Relaxed structures: Ga5Al2PAs6

In Ga5Al2PAs6, every P atom was replaced by N or Sb. Each began in the structure of Ga5Al2PAs6, and the atoms and the lattice relaxed within its symmetry.

Ga5Al2PAs6 (R3m), relaxed in r2SCAN (our DFT code):
{"group": "R3m", "cell": {"a": 3.988, "c": 68.369}, "sites": [["Al", "3a", 0, 0, 0.4281], ["Al", "3a", 0, 0, 0.5721], ["As", "3a", 0, 0, 0.0348], ["As", "3a", 0, 0, 0.1788], ["As", "3a", 0, 0, 0.4641], ["As", "3a", 0, 0, 0.608], ["As", "3a", 0, 0, 0.7495], ["As", "3a", 0, 0, 0.8934], ["Ga", "3a", 0, 0, 0.1429], ["Ga", "3a", 0, 0, 0.2869], ["Ga", "3a", 0, 0, 0.7135], ["Ga", "3a", 0, 0, 0.8575], ["Ga", "3a", 0, 0, 0.9989], ["P", "3a", 0, 0, 0.3215]]}

Ga5Al2PAs6 (R3m), relaxed in PBEsol (our DFT code):
{"group": "R3m", "cell": {"a": 3.983, "c": 68.278}, "sites": [["Al", "3a", 0, 0, 0.4281], ["Al", "3a", 0, 0, 0.5721], ["As", "3a", 0, 0, 0.0347], ["As", "3a", 0, 0, 0.1788], ["As", "3a", 0, 0, 0.4641], ["As", "3a", 0, 0, 0.6081], ["As", "3a", 0, 0, 0.7494], ["As", "3a", 0, 0, 0.8934], ["Ga", "3a", 0, 0, 0.1429], ["Ga", "3a", 0, 0, 0.287], ["Ga", "3a", 0, 0, 0.7135], ["Ga", "3a", 0, 0, 0.8575], ["Ga", "3a", 0, 0, 0.9988], ["P", "3a", 0, 0, 0.3215]]}

Ga5Al2PAs6 (R3m), relaxed in HISS+SOC (our DFT code):
{"group": "R3m", "cell": {"a": 3.97, "c": 68.113}, "sites": [["Al", "3a", 0, 0, 0.4279], ["Al", "3a", 0, 0, 0.5719], ["As", "3a", 0, 0, 0.1066], ["As", "3a", 0, 0, 0.2506], ["As", "3a", 0, 0, 0.3919], ["As", "3a", 0, 0, 0.5359], ["As", "3a", 0, 0, 0.8212], ["As", "3a", 0, 0, 0.9652], ["Ga", "3a", 0, 0, 0.0011], ["Ga", "3a", 0, 0, 0.1425], ["Ga", "3a", 0, 0, 0.2865], ["Ga", "3a", 0, 0, 0.7131], ["Ga", "3a", 0, 0, 0.8571], ["P", "3a", 0, 0, 0.6785]]}

Ga5Al2PAs6 (R3m), relaxed in LDA (CP2K):
{"group": "R3m", "cell": {"a": 3.956, "c": 67.795}, "sites": [["Al", "3a", 0, 0, 0.4279], ["Al", "3a", 0, 0, 0.5719], ["As", "3a", 0, 0, 0.1065], ["As", "3a", 0, 0, 0.2505], ["As", "3a", 0, 0, 0.392], ["As", "3a", 0, 0, 0.5359], ["As", "3a", 0, 0, 0.8212], ["As", "3a", 0, 0, 0.9653], ["Ga", "3a", 0, 0, 0.0012], ["Ga", "3a", 0, 0, 0.1425], ["Ga", "3a", 0, 0, 0.2865], ["Ga", "3a", 0, 0, 0.7131], ["Ga", "3a", 0, 0, 0.8571], ["P", "3a", 0, 0, 0.6785]]}

Ga5Al2NAs6 (R3m), unstable to distortion according to a learned potential, relaxed in PBEsol (our DFT code):
{"group": "R3m", "cell": {"a": 3.909, "c": 66.896}, "sites": [["Al", "3a", 0, 0, 0.4248], ["Al", "3a", 0, 0, 0.5733], ["As", "3a", 0, 0, 0.1045], ["As", "3a", 0, 0, 0.2529], ["As", "3a", 0, 0, 0.3883], ["As", "3a", 0, 0, 0.5367], ["As", "3a", 0, 0, 0.8206], ["As", "3a", 0, 0, 0.9688], ["Ga", "3a", 0, 0, 0.0054], ["Ga", "3a", 0, 0, 0.141], ["Ga", "3a", 0, 0, 0.2895], ["Ga", "3a", 0, 0, 0.7081], ["Ga", "3a", 0, 0, 0.857], ["N", "3a", 0, 0, 0.6791]]}

Ga5Al2SbAs6 (R3m), relaxed in r2SCAN (our DFT code):
{"group": "R3m", "cell": {"a": 4.058, "c": 69.578}, "sites": [["Al", "3a", 0, 0, 0.4303], ["Al", "3a", 0, 0, 0.5707], ["As", "3a", 0, 0, 0.1083], ["As", "3a", 0, 0, 0.2487], ["As", "3a", 0, 0, 0.3949], ["As", "3a", 0, 0, 0.5353], ["As", "3a", 0, 0, 0.8218], ["As", "3a", 0, 0, 0.9623], ["Ga", "3a", 0, 0, 0.1437], ["Ga", "3a", 0, 0, 0.2841], ["Ga", "3a", 0, 0, 0.7166], ["Ga", "3a", 0, 0, 0.8571], ["Ga", "3a", 0, 0, 0.9974], ["Sb", "3a", 0, 0, 0.6787]]}

Ga5Al2SbAs6 (R3m), relaxed in HISS+SOC (our DFT code):
{"group": "R3m", "cell": {"a": 4.038, "c": 69.308}, "sites": [["Al", "3a", 0, 0, 0.4303], ["Al", "3a", 0, 0, 0.5707], ["As", "3a", 0, 0, 0.1083], ["As", "3a", 0, 0, 0.2488], ["As", "3a", 0, 0, 0.3948], ["As", "3a", 0, 0, 0.5353], ["As", "3a", 0, 0, 0.8218], ["As", "3a", 0, 0, 0.9623], ["Ga", "3a", 0, 0, 0.1437], ["Ga", "3a", 0, 0, 0.2842], ["Ga", "3a", 0, 0, 0.7166], ["Ga", "3a", 0, 0, 0.8571], ["Ga", "3a", 0, 0, 0.9974], ["Sb", "3a", 0, 0, 0.6787]]}

Ga5Al2SbAs6 (R3m), relaxed in LDA (CP2K):
{"group": "R3m", "cell": {"a": 4.025, "c": 68.964}, "sites": [["Al", "3a", 0, 0, 0.4303], ["Al", "3a", 0, 0, 0.5707], ["As", "3a", 0, 0, 0.1082], ["As", "3a", 0, 0, 0.2487], ["As", "3a", 0, 0, 0.3949], ["As", "3a", 0, 0, 0.5353], ["As", "3a", 0, 0, 0.8218], ["As", "3a", 0, 0, 0.9623], ["Ga", "3a", 0, 0, 0.1437], ["Ga", "3a", 0, 0, 0.2841], ["Ga", "3a", 0, 0, 0.7166], ["Ga", "3a", 0, 0, 0.8571], ["Ga", "3a", 0, 0, 0.9974], ["Sb", "3a", 0, 0, 0.6787]]}
